Relaxed structures: Y3C

Films of Y3C with (11-20) faces were cut to different thicknesses. Each has the bulk's composition, and bare surfaces. The in-plane lattice was held at the bulk's, and all atoms relaxed.

Y3C (R-3m), relaxed in r2SCAN+SOC:
{"group": "R-3m", "cell": {"a": 3.598, "c": 27.568}, "sites": [["C", "3b", 0, 0, 0.5], ["Y", "3a", 0, 0, 0], ["Y", "6c", 0, 0, 0.2156]]}

The (11-20) surface of Y3C (R-3m), 3.5 Å film, relaxed in r2SCAN:
8
Lattice="9.4215 0.0007 0 -1.3749 6.0793 0 0 0 14.7711" pbc="T T F"
Y 3.049 1.154 6.468
Y 4.998 4.926 6.468
Y -0.687 3.04 6.591
C 4.023 3.04 7.278
C 4.711 0 7.493
Y 0 0 8.18
Y 5.685 1.886 8.303
Y 2.362 4.194 8.303

The (11-20) surface of Y3C (R-3m), 3.5 Å film, relaxed in PBEsol:
8
Lattice="9.2709 0 0 -1.3534 5.9843 0 0 0 14.7711" pbc="T T F"
Y 2.992 1.125 6.456
Y 4.926 4.86 6.456
Y -0.677 2.992 6.591
C 3.959 2.992 7.27
C 4.635 0 7.502
Y 0 0 8.18
Y 5.602 1.868 8.315
Y 2.315 4.117 8.315

The (11-20) surface of Y3C (R-3m), 3.5 Å film, relaxed in r2SCAN+SOC:
8
Lattice="9.4212 0.0007 0 -1.3749 6.0791 0 0 0 14.7711" pbc="T T F"
Y 3.049 1.155 6.468
Y 4.997 4.925 6.468
Y -0.687 3.04 6.592
C 4.023 3.04 7.278
C 4.711 0 7.493
Y 0 0 8.179
Y 5.685 1.886 8.303
Y 2.361 4.194 8.303

The (11-20) surface of Y3C (R-3m), 5.3 Å film, relaxed in r2SCAN:
12
Lattice="9.4215 0.0007 0 -1.3749 6.0793 0 0 0 16.5423" pbc="T T F"
Y 3.009 1.515 6.557
Y -0.687 3.04 6.633
Y 5.037 4.565 6.557
C 4.711 0 6.72
Y 0 0 8.271
Y 5.849 1.389 8.271
C 4.023 3.04 8.271
Y 2.198 4.691 8.271
C 4.711 0 9.822
Y -0.687 3.04 9.91
Y 3.009 1.515 9.985
Y 5.037 4.565 9.985

The (11-20) surface of Y3C (R-3m), 5.3 Å film, relaxed in PBEsol:
12
Lattice="9.2709 0 0 -1.3534 5.9843 0 0 0 16.5423" pbc="T T F"
Y 2.938 1.51 6.59
Y 4.979 4.475 6.59
C 4.635 0 6.732
Y -0.677 2.992 6.658
Y 0 0 8.271
Y 5.783 1.358 8.271
C 3.959 2.992 8.271
Y 2.134 4.627 8.271
C 4.635 0 9.81
Y -0.677 2.992 9.884
Y 2.938 1.51 9.952
Y 4.979 4.475 9.952

The (11-20) surface of Y3C (R-3m), 5.3 Å film, relaxed in r2SCAN+SOC:
12
Lattice="9.4212 0.0007 0 -1.3749 6.0791 0 0 0 16.5423" pbc="T T F"
Y 3.009 1.515 6.557
Y -0.687 3.04 6.633
Y 5.037 4.565 6.557
C 4.711 0 6.72
Y 0 0 8.271
Y 5.848 1.389 8.271
C 4.023 3.04 8.271
Y 2.198 4.691 8.271
C 4.711 0 9.822
Y -0.687 3.04 9.909
Y 3.009 1.515 9.986
Y 5.037 4.565 9.986

The (11-20) surface of Y3C (R-3m), 7.1 Å film, relaxed in r2SCAN:
16
Lattice="9.4215 0.0007 0 -1.3749 6.0793 0 0 0 18.3134" pbc="T T F"
Y 3.132 1.491 6.415
Y 4.915 4.589 6.415
Y -0.687 3.04 6.694
C 4.711 0 7.052
C 4.023 3.04 7.919
Y 0 0 8.262
Y 5.831 1.472 8.423
Y 2.216 4.608 8.423
Y 2.904 1.569 9.89
Y 5.143 4.511 9.89
Y -0.687 3.04 10.052
C 4.711 0 10.394
C 4.023 3.04 11.261
Y 0 0 11.62
Y 5.602 1.549 11.898
Y 2.444 4.531 11.898

The (11-20) surface of Y3C (R-3m), 7.1 Å film, relaxed in PBEsol:
16
Lattice="9.2709 0 0 -1.3534 5.9843 0 0 0 18.3134" pbc="T T F"
Y 3.052 1.483 6.459
Y 4.866 4.501 6.459
Y -0.677 2.992 6.719
C 4.635 0 7.065
C 3.959 2.992 7.957
Y 0 0 8.298
Y 5.758 1.441 8.441
Y 2.16 4.544 8.441
Y 2.836 1.551 9.873
Y 5.081 4.433 9.873
Y -0.677 2.992 10.015
C 4.635 0 10.356
C 3.959 2.992 11.248
Y 0 0 11.595
Y 5.542 1.509 11.855
Y 2.375 4.475 11.855

The (11-20) surface of Y3C (R-3m), 7.1 Å film, relaxed in r2SCAN+SOC:
16
Lattice="9.4212 0.0007 0 -1.3749 6.0791 0 0 0 18.3134" pbc="T T F"
Y 3.131 1.491 6.416
Y 4.915 4.589 6.416
Y -0.687 3.04 6.693
C 4.711 0 7.052
C 4.023 3.04 7.919
Y 0 0 8.262
Y 5.83 1.472 8.423
Y 2.216 4.608 8.423
Y 2.903 1.568 9.89
Y 5.143 4.511 9.89
Y -0.687 3.04 10.051
C 4.711 0 10.395
C 4.023 3.04 11.261
Y 0 0 11.62
Y 5.603 1.55 11.898
Y 2.444 4.53 11.898

The (11-20) surface of Y3C (R-3m), 8.9 Å film, relaxed in r2SCAN:
20
Lattice="9.4215 0.0007 0 -1.3749 6.0793 0 0 0 20.0846" pbc="T T F"
Y 3.07 1.55 6.429
Y 4.976 4.53 6.429
C 4.711 0 6.737
Y -0.687 3.04 6.696
C 4.023 3.04 8.094
Y 0 0 8.279
Y 5.825 1.353 8.261
Y 2.222 4.727 8.261
C 4.711 0 10.042
Y 2.938 1.694 10.042
Y -0.687 3.04 10.042
Y 5.109 4.386 10.042
Y 0 0 11.805
Y 5.825 1.353 11.824
Y 2.222 4.727 11.824
C 4.023 3.04 11.991
C 4.711 0 13.347
Y -0.687 3.04 13.388
Y 3.07 1.55 13.656
Y 4.976 4.53 13.656

The (11-20) surface of Y3C (R-3m), 8.9 Å film, relaxed in PBEsol:
20
Lattice="9.2709 0 0 -1.3534 5.9843 0 0 0 20.0846" pbc="T T F"
Y 2.996 1.54 6.488
Y 4.921 4.444 6.488
C 4.635 0 6.773
Y -0.677 2.992 6.757
C 3.959 2.992 8.107
Y 0 0 8.331
Y 5.751 1.331 8.297
Y 2.167 4.653 8.297
C 4.635 0 10.042
Y 2.87 1.68 10.042
Y -0.677 2.992 10.042
Y 5.048 4.305 10.042
Y 0 0 11.754
Y 5.751 1.331 11.788
Y 2.167 4.653 11.788
C 3.959 2.992 11.978
C 4.635 0 13.311
Y -0.677 2.992 13.328
Y 2.996 1.54 13.596
Y 4.921 4.444 13.596

The (11-20) surface of Y3C (R-3m), 8.9 Å film, relaxed in r2SCAN+SOC:
20
Lattice="9.4212 0.0007 0 -1.3749 6.0791 0 0 0 20.0846" pbc="T T F"
Y 3.07 1.55 6.429
Y 4.977 4.53 6.429
C 4.711 0 6.737
Y -0.687 3.04 6.696
C 4.023 3.04 8.094
Y 0 0 8.279
Y 5.825 1.353 8.261
Y 2.222 4.727 8.261
C 4.711 0 10.042
Y 2.938 1.694 10.042
Y -0.687 3.04 10.042
Y 5.109 4.386 10.042
Y 0 0 11.805
Y 5.825 1.353 11.824
Y 2.222 4.727 11.824
C 4.023 3.04 11.99
C 4.711 0 13.347
Y -0.687 3.04 13.389
Y 3.07 1.55 13.656
Y 4.977 4.53 13.656
